Orthorhombic WCrGe2Si2 from first principles

The starting structure is that of WSi2 (I4/mmm), with 1/2 of the Si replaced by Ge and 1/2 of the W replaced by Cr in one ordered arrangement.

VASP relaxed the cell in PBE, with PBE PAW potentials (Si, Cr_pv, Ge_d, W_sv), a 500 eV cutoff, Gaussian smearing of 0.1 eV. A copy was also relaxed with the machine-learned potential MACE-MPA-0, r2SCAN (our DFT code) and LDA (our DFT code).

Computing times, on virtual CPUs of a shared Intel Xeon (Granite Rapids) server
Method | k-points | One run
PBE (VASP) | 8×9×9 | not given
LDA (our DFT code) | 8×9×9 | 32 s on 1 CPU
r2SCAN (our DFT code) | 8×9×9 | 2.3 min on 1 CPU
MACE-MPA-0 | n/a | under 1 s on 1 CPU
One run is the wall time to compute the 6-atom cell from scratch, at fixed geometry with those k-points, plus any analysis of its bands, orbitals and charges, which differs between methods.

The density of states is a broadened average over interpolated bands, and can be 20% or more from the value at the Fermi level itself. The orbitals' densities at the program's own Fermi level add up to more than the PBE density of states. Two such values in three are over 10% too low, and some by half. The properties listed below are for a state with no moment on Cr.

The crystal is orthorhombic (Amm2). Its primitive cell in POSCAR format:
WCrGe2Si2
1.0
0 0 -4.5702
-2.3118 -3.9658 0
-4.5904 -0.0003 0
Si Cr Ge W
2 1 2 1
Direct
0 0.6601 0.6601
0.5 0.1609 0.1609
0.5 0.5046 0.5046
0 0.3381 0.3381
0.5 0.8324 0.8324
0 0.0039 0.0039

Method | Formation energy (eV/atom) | Volume per atom (Å³) | Bulk modulus (GPa) | Density of states at E_F (states/eV per atom)
PBE | −0.085 | 13.87 | n/a | 0.17
MACE-MPA-0 | −0.095 | 13.86 | 171 | n/a
r2SCAN | −0.001 | 13.53 | n/a | 0.10
LDA | −0.185 | 13.16 | n/a | 0.16

It has no band gap in PBE, and the states at the Fermi level are mainly Cr d and W d.

At 0 K, MACE-MPA-0 finds no imaginary vibration in a supercell of 48 atoms.